Relaxed structures: Sc6ZnTe2

In Sc6ZnTe2, every Te atom was replaced by S or Se. Each began in the structure of Sc6ZnTe2, and the atoms and the lattice relaxed within its symmetry.

Sc6ZnTe2 (P-62m), relaxed in PBEsol (VASP):
{"group": "P-62m", "cell": {"a": 7.718, "c": 3.754}, "sites": [["Sc", "3f", 0, 0.6021, 0], ["Sc", "3g", 0, 0.2502, 0.5], ["Te", "2d", "1/3", "2/3", 0.5], ["Zn", "1a", 0, 0, 0]]}

Sc6ZnS2 (P-62m), relaxed in PBEsol (VASP):
{"group": "P-62m", "cell": {"a": 7.261, "c": 3.623}, "sites": [["S", "2d", "1/3", "2/3", 0.5], ["Sc", "3f", 0, 0.5942, 0], ["Sc", "3g", 0, 0.2676, 0.5], ["Zn", "1a", 0, 0, 0]]}

Sc6ZnSe2 (P-62m), relaxed in PBEsol (VASP):
{"group": "P-62m", "cell": {"a": 7.45, "c": 3.658}, "sites": [["Sc", "3f", 0, 0.5966, 0], ["Sc", "3g", 0, 0.2605, 0.5], ["Se", "2d", "1/3", "2/3", 0.5], ["Zn", "1a", 0, 0, 0]]}

Sc6ZnSe2 (P-62m), held on the lattice of Sc6ZnTe2, relaxed in r2SCAN (VASP):
{"group": "P-62m", "cell": {"a": 7.775, "c": 3.846}, "sites": [["Sc", "3f", 0, 0.5995, 0], ["Sc", "3g", 0, 0.2553, 0.5], ["Se", "2d", "1/3", "2/3", 0.5], ["Zn", "1a", 0, 0, 0]]}

Sc6ZnSe2 (P-62m), held on the lattice of Sc6ZnTe2, relaxed in PBEsol (VASP):
{"group": "P-62m", "cell": {"a": 7.718, "c": 3.754}, "sites": [["Sc", "3f", 0, 0.5973, 0], ["Sc", "3g", 0, 0.2582, 0.5], ["Se", "2d", "1/3", "2/3", 0.5], ["Zn", "1a", 0, 0, 0]]}
